Relaxed structures: Li2Mg2CO

Hydrostatic pressure was applied to Li2Mg2CO. The atoms and the lattice relaxed at each pressure.

Li2Mg2CO (R3m), at 1.5 GPa, relaxed in PBEsol (VASP):
{"group": "R3m", "cell": {"a": 3.649, "c": 17.309}, "sites": [["C", "3a", 0, 0, 0.501], ["Li", "3a", 0, 0, 0.1332], ["Li", "3a", 0, 0, 0.619], ["Mg", "3a", 0, 0, 0.3792], ["Mg", "3a", 0, 0, 0.8684], ["O", "3a", 0, 0, 0.9991]]}

Li2Mg2CO (R3m), at 3 GPa, relaxed in PBEsol (VASP):
{"group": "R3m", "cell": {"a": 3.63, "c": 17.182}, "sites": [["C", "3a", 0, 0, 0.5011], ["Li", "3a", 0, 0, 0.1329], ["Li", "3a", 0, 0, 0.6194], ["Mg", "3a", 0, 0, 0.3789], ["Mg", "3a", 0, 0, 0.8686], ["O", "3a", 0, 0, 0.9992]]}

Li2Mg2CO (R3m), at 4.5 GPa, relaxed in PBEsol (VASP):
{"group": "R3m", "cell": {"a": 3.613, "c": 17.064}, "sites": [["C", "3a", 0, 0, 0.4989], ["Li", "3a", 0, 0, 0.3803], ["Li", "3a", 0, 0, 0.8673], ["Mg", "3a", 0, 0, 0.1313], ["Mg", "3a", 0, 0, 0.6214], ["O", "3a", 0, 0, 0.0008]]}

Li2Mg2CO (R3m), at 6 GPa, relaxed in PBEsol (VASP):
{"group": "R3m", "cell": {"a": 3.597, "c": 16.954}, "sites": [["C", "3a", 0, 0, 0.5011], ["Li", "3a", 0, 0, 0.1325], ["Li", "3a", 0, 0, 0.62], ["Mg", "3a", 0, 0, 0.3783], ["Mg", "3a", 0, 0, 0.8688], ["O", "3a", 0, 0, 0.9993]]}
